Relaxed structures: Pd2Ni2SiGe3

Biaxial strain was applied to Pd2Ni2SiGe3 in the (001) plane. Positive strain is tensile. Indices refer to the conventional cell of the ordered crystal (Pm). The atoms and the rest of the lattice relaxed, so that the only stress is the imposed one.

Pd2Ni2SiGe3 (Pm), relaxed in PBEsol (VASP):
{"group": "Pm", "cell": {"a": 5.477, "b": 3.458, "c": 5.981, "beta": 90.21}, "sites": [["Ge", "1a", 0.1813, 0, 0.4407], ["Ge", "1a", 0.6791, 0, 0.0647], ["Ge", "1b", 0.3101, 0.5, 0.8919], ["Ni", "1a", 0.5198, 0, 0.6902], ["Ni", "1a", 0.9964, 0, 0.8004], ["Pd", "1b", 0.5026, 0.5, 0.3241], ["Pd", "1b", 0.9974, 0.5, 0.1861], ["Si", "1b", 0.8132, 0.5, 0.6019]]}

Pd2Ni2SiGe3 (Pm), -2% biaxial strain in the (001) plane, relaxed in PBEsol (VASP):
{"group": "Pm", "cell": {"a": 5.367, "b": 3.389, "c": 6.125, "beta": 90.15}, "sites": [["Ge", "1a", 0.1796, 0, 0.4451], ["Ge", "1a", 0.6782, 0, 0.0601], ["Ge", "1b", 0.3096, 0.5, 0.8949], ["Ni", "1a", 0.5191, 0, 0.6903], ["Ni", "1a", 0.9976, 0, 0.7999], ["Pd", "1b", 0.5039, 0.5, 0.3231], ["Pd", "1b", 0.9995, 0.5, 0.1872], ["Si", "1b", 0.8124, 0.5, 0.5993]]}

Pd2Ni2SiGe3 (Pm), -1% biaxial strain in the (001) plane, relaxed in PBEsol (VASP):
{"group": "Pm", "cell": {"a": 5.422, "b": 3.424, "c": 6.05, "beta": 90.18}, "sites": [["Ge", "1a", 0.1804, 0, 0.4429], ["Ge", "1a", 0.6786, 0, 0.0624], ["Ge", "1b", 0.3099, 0.5, 0.8934], ["Ni", "1a", 0.5196, 0, 0.6901], ["Ni", "1a", 0.9972, 0, 0.8003], ["Pd", "1b", 0.5031, 0.5, 0.3235], ["Pd", "1b", 0.9983, 0.5, 0.1867], ["Si", "1b", 0.8129, 0.5, 0.6007]]}

Pd2Ni2SiGe3 (Pm), +1% biaxial strain in the (001) plane, relaxed in PBEsol (VASP):
{"group": "Pm", "cell": {"a": 5.531, "b": 3.493, "c": 5.913, "beta": 90.25}, "sites": [["Ge", "1a", 0.1823, 0, 0.4384], ["Ge", "1a", 0.6797, 0, 0.0674], ["Ge", "1b", 0.3102, 0.5, 0.8903], ["Ni", "1a", 0.5201, 0, 0.6902], ["Ni", "1a", 0.9954, 0, 0.8004], ["Pd", "1b", 0.5021, 0.5, 0.3248], ["Pd", "1b", 0.9966, 0.5, 0.1854], ["Si", "1b", 0.8136, 0.5, 0.6031]]}

Pd2Ni2SiGe3 (Pm), +2% biaxial strain in the (001) plane, relaxed in PBEsol (VASP):
{"group": "Pm", "cell": {"a": 5.586, "b": 3.527, "c": 5.846, "beta": 90.29}, "sites": [["Ge", "1a", 0.1834, 0, 0.4361], ["Ge", "1a", 0.6803, 0, 0.07], ["Ge", "1b", 0.3104, 0.5, 0.8886], ["Ni", "1a", 0.5203, 0, 0.6903], ["Ni", "1a", 0.9941, 0, 0.8004], ["Pd", "1b", 0.5017, 0.5, 0.3255], ["Pd", "1b", 0.9958, 0.5, 0.1847], ["Si", "1b", 0.814, 0.5, 0.6044]]}

Pd2Ni2SiGe3 (Pm), +2% biaxial strain in the (001) plane, other dimensions held, relaxed in PBEsol (VASP):
{"group": "Pm", "cell": {"a": 5.586, "b": 3.527, "c": 5.981, "beta": 90.21}, "sites": [["Ge", "1a", 0.1846, 0, 0.4381], ["Ge", "1a", 0.6819, 0, 0.0677], ["Ge", "1b", 0.3085, 0.5, 0.8907], ["Ni", "1a", 0.5188, 0, 0.6919], ["Ni", "1a", 0.9931, 0, 0.7977], ["Pd", "1b", 0.5038, 0.5, 0.3245], ["Pd", "1b", 0.998, 0.5, 0.1865], ["Si", "1b", 0.8114, 0.5, 0.6029]]}
